Relaxed structures: PbCdS2

In PbCdS2 at 1.5 GPa, every S atom was replaced by Se or Te. Each began in the structure of PbCdS2, and the atoms and the lattice relaxed at 1.5 GPa within its symmetry.

PbCdS2 (P4/mmm), at 1.5 GPa, relaxed in r2SCAN (VASP):
{"group": "P4/mmm", "cell": {"a": 4.025, "c": 5.687}, "sites": [["Cd", "1d", 0.5, 0.5, 0.5], ["Pb", "1a", 0, 0, 0], ["S", "1b", 0, 0, 0.5], ["S", "1c", 0.5, 0.5, 0]]}

PbCdS2 (P4/mmm), at 1.5 GPa, relaxed in BLYP (VASP):
{"group": "P4/mmm", "cell": {"a": 4.14, "c": 5.849}, "sites": [["Cd", "1d", 0.5, 0.5, 0.5], ["Pb", "1a", 0, 0, 0], ["S", "1b", 0, 0, 0.5], ["S", "1c", 0.5, 0.5, 0]]}

PbCdS2 (P4/mmm), at 1.5 GPa, relaxed in SCAN (VASP):
{"group": "P4/mmm", "cell": {"a": 4.013, "c": 5.676}, "sites": [["Cd", "1d", 0.5, 0.5, 0.5], ["Pb", "1a", 0, 0, 0], ["S", "1b", 0, 0, 0.5], ["S", "1c", 0.5, 0.5, 0]]}

PbCdS2 (P4/mmm), at 1.5 GPa, relaxed in PBEsol (CP2K):
{"group": "P4/mmm", "cell": {"a": 4.025, "c": 5.686}, "sites": [["Cd", "1d", 0.5, 0.5, 0.5], ["Pb", "1a", 0, 0, 0], ["S", "1b", 0, 0, 0.5], ["S", "1c", 0.5, 0.5, 0]]}

PbCdSe2 (P4/mmm), at 1.5 GPa, relaxed in r2SCAN (VASP):
{"group": "P4/mmm", "cell": {"a": 4.173, "c": 5.895}, "sites": [["Cd", "1d", 0.5, 0.5, 0.5], ["Pb", "1a", 0, 0, 0], ["Se", "1b", 0, 0, 0.5], ["Se", "1c", 0.5, 0.5, 0]]}

PbCdSe2 (P4/mmm), at 1.5 GPa, relaxed in PBE (GPAW):
{"group": "P4/mmm", "cell": {"a": 4.195, "c": 5.925}, "sites": [["Cd", "1d", 0.5, 0.5, 0.5], ["Pb", "1a", 0, 0, 0], ["Se", "1b", 0, 0, 0.5], ["Se", "1c", 0.5, 0.5, 0]]}

PbCdSe2 (P4/mmm), at 1.5 GPa, relaxed in BLYP (VASP):
{"group": "P4/mmm", "cell": {"a": 4.301, "c": 6.077}, "sites": [["Cd", "1d", 0.5, 0.5, 0.5], ["Pb", "1a", 0, 0, 0], ["Se", "1b", 0, 0, 0.5], ["Se", "1c", 0.5, 0.5, 0]]}

PbCdSe2 (P4/mmm), at 1.5 GPa, relaxed in SCAN (VASP):
{"group": "P4/mmm", "cell": {"a": 4.161, "c": 5.866}, "sites": [["Cd", "1d", 0.5, 0.5, 0.5], ["Pb", "1a", 0, 0, 0], ["Se", "1b", 0, 0, 0.5], ["Se", "1c", 0.5, 0.5, 0]]}

PbCdSe2 (P4/mmm), at 1.5 GPa, relaxed in PBEsol (CP2K):
{"group": "P4/mmm", "cell": {"a": 4.174, "c": 5.894}, "sites": [["Cd", "1d", 0.5, 0.5, 0.5], ["Pb", "1a", 0, 0, 0], ["Se", "1b", 0, 0, 0.5], ["Se", "1c", 0.5, 0.5, 0]]}

PbCdTe2 (P4/mmm), at 1.5 GPa, relaxed in r2SCAN (VASP):
{"group": "P4/mmm", "cell": {"a": 4.427, "c": 6.241}, "sites": [["Cd", "1d", 0.5, 0.5, 0.5], ["Pb", "1a", 0, 0, 0], ["Te", "1b", 0, 0, 0.5], ["Te", "1c", 0.5, 0.5, 0]]}

PbCdTe2 (P4/mmm), at 1.5 GPa, relaxed in PBE (GPAW):
{"group": "P4/mmm", "cell": {"a": 4.438, "c": 6.259}, "sites": [["Cd", "1d", 0.5, 0.5, 0.5], ["Pb", "1a", 0, 0, 0], ["Te", "1b", 0, 0, 0.5], ["Te", "1c", 0.5, 0.5, 0]]}

PbCdTe2 (P4/mmm), at 1.5 GPa, relaxed in BLYP (VASP):
{"group": "P4/mmm", "cell": {"a": 4.568, "c": 6.441}, "sites": [["Cd", "1d", 0.5, 0.5, 0.5], ["Pb", "1a", 0, 0, 0], ["Te", "1b", 0, 0, 0.5], ["Te", "1c", 0.5, 0.5, 0]]}

PbCdTe2 (P4/mmm), at 1.5 GPa, relaxed in SCAN (VASP):
{"group": "P4/mmm", "cell": {"a": 4.395, "c": 6.192}, "sites": [["Cd", "1d", 0.5, 0.5, 0.5], ["Pb", "1a", 0, 0, 0], ["Te", "1b", 0, 0, 0.5], ["Te", "1c", 0.5, 0.5, 0]]}

PbCdTe2 (P4/mmm), at 1.5 GPa, relaxed in PBEsol (CP2K):
{"group": "P4/mmm", "cell": {"a": 4.415, "c": 6.229}, "sites": [["Cd", "1d", 0.5, 0.5, 0.5], ["Pb", "1a", 0, 0, 0], ["Te", "1b", 0, 0, 0.5], ["Te", "1c", 0.5, 0.5, 0]]}
